Crystal record: La2YAlO6 (P21/c)

La2YAlO6 was built from LaYO3 (Pnma) by replacing 50% of the Y by Al in an ordered pattern.

How was it computed?
The geometry is from r2SCAN (VASP, 520 eV cutoff) under symmetry constraints. Single-point runs followed with the hybrid HSE06 (VASP). Values from PBEsol (VASP) follow a separate relaxation.

Computing times, on virtual CPUs of a shared AMD EPYC server
Method | k-points | One run
r2SCAN (VASP) | 4×3×4 | 2.5 min on 16 CPUs
PBEsol (VASP) | 4×3×4 | 2.8 min on 6 CPUs
rSCAN (VASP) | 4×3×4 | 6.6 min on 6 CPUs
B3PW91 (VASP) | 2×2×2 | 7.5 min on 16 CPUs
HSE06 (VASP) | 2×2×2 | 8.4 min on 16 CPUs
One run is the wall time to compute the 20-atom cell from scratch, at fixed geometry with those k-points, plus any analysis of its bands, orbitals and charges, which differs between methods.

What does the calculation predict?
Property | r2SCAN | HSE06 | PBEsol
Band gap (eV) | 4.93 | 6.22 | 4.40
Formation energy (eV/atom) | −3.694 | n/a | −3.460
Volume per atom (Å³) | 13.06 | n/a | 12.89
Harmonic-mean hole mass (m_e) | 1.55 | n/a | 1.48

In r2SCAN the gap is direct; the valence edge is mainly O p; the conduction edge is mainly La f, Y d and La d. r2SCAN in the program GPAW has no result, as it didn't converge within the allowed steps.

What is known of its stability?
At 0 K, the machine-learned potential MACE-MPA-0 finds no imaginary vibration in a supercell of 80 atoms. Its r2SCAN energy of mixing from LaYO3 and LaAlO3 in the Pnma structure is +67 meV/atom.

Where are the atoms?
data_La2YAlO6
_symmetry_space_group_name_H-M 'P21/c'
_symmetry_Int_Tables_number 14
_cell_length_a 5.654
_cell_length_b 5.729
_cell_length_c 9.794
_cell_angle_alpha 90
_cell_angle_beta 124.55
_cell_angle_gamma 90
loop_
_atom_site_label
_atom_site_fract_x
_atom_site_fract_y
_atom_site_fract_z
O1 0.6753 0.473 0.2689
O2 0.8628 0.275 0.0518
O3 0.2216 0.3074 0.451
Al1 0 0 0
Y1 0.5 0 0.5
La1 0.2376 0.5385 0.249